Relaxed structures: K2PdCl4

In K2PdCl4, every Pd atom was replaced by Ni, Cu or Pt. Each began in the structure of K2PdCl4, and the atoms and the lattice relaxed within its symmetry.

K2NiCl4 (P4/mmm), relaxed in r2SCAN+rVV10 (our DFT code):
{"group": "P4/mmm", "cell": {"a": 6.891, "c": 4.051}, "sites": [["Cl", "4j", 0.2247, 0.2247, 0], ["K", "2e", 0, 0.5, 0.5], ["Ni", "1a", 0, 0, 0]]}

K2CuCl4 (P4/mmm), spin-polarized, not the ground state, relaxed in PBEsol (VASP):
{"group": "P4/mmm", "cell": {"a": 7.029, "c": 4.05}, "sites": [["Cl", "4j", 0.2268, 0.2268, 0], ["Cu", "1a", 0, 0, 0], ["K", "2e", 0, 0.5, 0.5]]}

K2CuCl4 (P4/mmm), spin-polarized, not the ground state, relaxed in r2SCAN+rVV10 (our DFT code):
{"group": "P4/mmm", "cell": {"a": 7.031, "c": 3.991}, "sites": [["Cl", "4j", 0.2283, 0.2283, 0], ["Cu", "1a", 0, 0, 0], ["K", "2e", 0, 0.5, 0.5]]}

K2PtCl4 (P4/mmm), relaxed in r2SCAN+rVV10 (our DFT code):
{"group": "P4/mmm", "cell": {"a": 6.952, "c": 4.049}, "sites": [["Cl", "4j", 0.2353, 0.2353, 0], ["K", "2e", 0, 0.5, 0.5], ["Pt", "1a", 0, 0, 0]]}

K2CuCl4 (P4/mmm), held on the lattice of K2PdCl4, spin-polarized, relaxed in r2SCAN (our DFT code):
{"group": "P4/mmm", "cell": {"a": 7.078, "c": 4.082}, "sites": [["Cl", "4j", 0.227, 0.227, 0], ["Cu", "1a", 0, 0, 0], ["K", "2e", 0, 0.5, 0.5]]}

K2CuCl4 (P4/mmm), held on the lattice of K2PdCl4, spin-polarized, relaxed in PBEsol (VASP):
{"group": "P4/mmm", "cell": {"a": 6.987, "c": 4.093}, "sites": [["Cl", "4j", 0.228, 0.228, 0], ["Cu", "1a", 0, 0, 0], ["K", "2e", 0, 0.5, 0.5]]}

K2CuCl4 (P4/mmm), held on the lattice of K2PdCl4, spin-polarized, relaxed in r2SCAN+rVV10 (our DFT code):
{"group": "P4/mmm", "cell": {"a": 6.997, "c": 4.013}, "sites": [["Cl", "4j", 0.2292, 0.2292, 0], ["Cu", "1a", 0, 0, 0], ["K", "2e", 0, 0.5, 0.5]]}
